Cubic TiTcNiAl from first principles

TiTcNiAl was derived from TiTcPtAl (F-43m) by replacing Pt by Ni.

How was it computed?
VASP relaxed the cell in r2SCAN, with PBE PAW potentials (Al, Ti_sv, Ni, Tc_pv), a 500 eV cutoff, Gaussian smearing of 0.1 eV. That geometry also served for RPA@r2SCAN (VASP). A copy was also relaxed with PBEsol (VASP).

Computing times, on virtual CPUs of a shared Intel Xeon server
Method | k-points | One run
r2SCAN (VASP) | 11×11×11 | not given
PBEsol (VASP) | 11×11×11 | not given
MS2 (VASP) | 11×11×11 | not given
mTASK (VASP) | 11×11×11 | not given
HSE06 (VASP) | 10×10×10 | not given
sX-LDA (VASP) | 6×6×6 | not given
RPA@r2SCAN (VASP) | n/a | not given
PBEsol+DMFT (w2dynamics) | 18×18×18 | 13 min on 8 CPUs
One run is the wall time to compute the 4-atom cell from scratch, at fixed geometry with those k-points, plus any analysis of its bands, orbitals and charges, which differs between methods. HSE06 (VASP) takes its exact exchange from every second k-point along each axis. The RPA's time for a cell covers about twenty starts of its program, on the primitive cell and several k-meshes, which count as one run. DMFT's k-points and times are for primitive cells, which can have fewer atoms, and one run covers its bands and all the iterations of its loop.

The properties listed below are for a state with no moment on Ni. The RPA's numerical error is about 5 meV per atom in a crystal with a clear gap and 15 in one without, or at times three times that, so it doesn't resolve smaller differences. Its formation energies count from magnetic elements whose own energies can be 0.1 to 0.2 eV per atom off. The density of states is a broadened average over interpolated bands, and can be 20% or more from the value at the Fermi level itself.

What does the calculation predict?
Method | Formation energy (eV/atom) | Volume per atom (Å³) | Bulk modulus (GPa) | Density of states at E_F (states/eV per atom)
r2SCAN | −0.604 | 13.43 | 196 | 0.12
PBEsol | −0.539 | 13.23 | 197 | 0.18
RPA@r2SCAN | −0.548 | n/a | n/a | n/a

It has no band gap in r2SCAN, and the states at the Fermi level are mainly Ni d, Ti d and Tc d. Dynamical mean-field theory (PBEsol+DMFT in w2dynamics; U = 8.5 eV and J = 0.93 eV on Ni d; U = 4.2 eV and J = 0.58 eV on Tc d; U = 3.7 eV and J = 0.57 eV on Ti d) describes the paramagnet at 600 K. Such results depend on U and J. The paramagnet is a semimetal, or has a gap too narrow to survive at this temperature. It has no large unscreened d moment.

What is known of its stability?
At 0 K, PBEsol finds no imaginary vibration at the zone centre.

Where are the atoms?
data_TiTcNiAl
_symmetry_space_group_name_H-M 'F-43m'
_symmetry_Int_Tables_number 216
_cell_length_a 5.989
_cell_length_b 5.989
_cell_length_c 5.989
_cell_angle_alpha 90
_cell_angle_beta 90
_cell_angle_gamma 90
loop_
_atom_site_label
_atom_site_fract_x
_atom_site_fract_y
_atom_site_fract_z
Al1 0 0 0.5
Ti1 0 0 0
Tc1 0.25 0.25 0.25
Ni1 0.25 0.25 0.75